Computed properties of KTcBr6 (R-3)

KTcBr6 was modelled from KReBr6 (R-3) by replacing Re by Tc.

Structure relaxed by r2SCAN in the program VASP. Relaxed separately: PBEsol (VASP) and the machine-learned potential PET-OMat-S.

Computing times, on virtual CPUs of a shared Intel Xeon server
Method | k-points | One run
r2SCAN (VASP) | 6×6×6 | 3.3 min on 6 CPUs
PBEsol (VASP) | 6×6×6 | 3.6 min on 1 CPU
OFR2 (VASP) | 6×6×6 | 8.2 min on 2 CPUs
SCAN (VASP) | 6×6×6 | 7.3 min on 2 CPUs
PET-OMat-S | n/a | under 1 s on 1 CPU
One run is the wall time to compute the 8-atom cell from scratch, at fixed geometry with those k-points, plus any analysis of its bands, orbitals and charges, which differs between methods.

A machine-learned potential finds that this structure, once disturbed, distorts and gains at least 16 meV per atom. The formation energy's elemental references include the Br2 molecule. The density of states is a broadened average over interpolated bands, and can be 20% or more from the value at the Fermi level itself. A review of the runs doubts the formation energy and density of states from PBEsol (VASP), r2SCAN (VASP), OFR2 (VASP) and SCAN (VASP), as a missing or small moment may come from starting with too little spin, or none.

{"space_group": "R-3 (No. 148, hexagonal axes)", "abc_angstrom": [6.89, 6.89, 18.825], "angles": [90, 90, 120], "sites": [["K", "3a", 0, 0, 0], ["Br", "18f", 0.0069, 0.418, 0.0919], ["Tc", "3b", 0, 0, 0.5]]}

At 0 K, PET-OMat-S finds almost no stiffness against one strain.

Property | Method and value
Formation energy (eV/atom) | r2SCAN gives −0.856, PBEsol gives −0.764, PET-OMat-S gives −0.823
Volume per atom (Å³) | r2SCAN gives 32.25, PBEsol gives 30.57, PET-OMat-S gives 35.17
Density of states at E_F (states/eV per atom) | r2SCAN gives 1.37, PBEsol gives 1.22

It has no band gap in r2SCAN, and the states at the Fermi level are mainly Tc d and Br p. PBEsol+DMFT in the program w2dynamics has no result, as its self-consistent loop didn't settle.